Monoclinic YScTaNbO8 from first principles

YScTaNbO8 was modelled from Y2TaNbO8 (C2; itself made from LaNbO4 by substitution) by replacing 50% of the Y by Sc in an ordered pattern.

How was it computed?
The geometry is from PBE (VASP, 520 eV cutoff) under symmetry constraints. Single-point runs followed with LAK (VASP). Values from the machine-learned potential SevenNet-0 follow a separate relaxation.

Computing times, on virtual CPUs of a shared server
Method | k-points | One run
PBE (VASP) | 5×5×6 | 2.3 min on 8 CPUs
LAK (VASP) | 5×5×6 | 6 min on 8 CPUs
SevenNet-0 | n/a | under 1 s on 1 CPU
One run is the wall time to compute the 12-atom cell from scratch, at fixed geometry with those k-points, plus any analysis of its bands, orbitals and charges, which differs between methods.

Where are the atoms?
The crystal is monoclinic (C2). Its primitive cell in extended XYZ format, in Å:
12
Lattice="3.4644 -5.4536 -0.039 3.4644 5.4536 -0.039 -3.2717 0 3.8216" pbc="T T T"
O 3.47 -0.387 1.928
O 0.187 -0.387 1.816
O -1.476 0.336 3.663
O 5.133 0.336 0.081
O 2.007 3.186 0.279
O 1.65 3.186 3.464
O 3.228 -3.136 1.49
O 0.429 -3.136 2.254
Sc 3.464 -1.451 -0.039
Y 1.828 1.421 1.872
Nb 1.828 -4.305 1.872
Ta 3.464 4.337 -0.039

Y has 8 O at 2.28 to 2.44 Å; Sc has 8 O at 2.18 to 2.45 Å; Ta has 6 O at 1.88 to 2.31 Å.

What does the calculation predict?
Band gap (eV): PBE gives 3.50, LAK gives 4.04
Formation energy (eV/atom): PBE gives −3.165, SevenNet-0 gives −3.140
Volume per atom (Å³): PBE gives 11.92, SevenNet-0 gives 12.03
Bulk modulus (GPa): SevenNet-0 gives 146
Harmonic-mean hole mass (m_e): PBE gives 2.01

In PBE the gap is indirect; the valence edge is mainly O p; the conduction edge is mainly Nb d.

What is known of its stability?
At 0 K, SevenNet-0 finds no imaginary vibration in a supercell of 24 atoms. Its PBE energy of mixing from Y2TaNbO8 and Sc2TaNbO8 in the C2 structure is +11 meV/atom.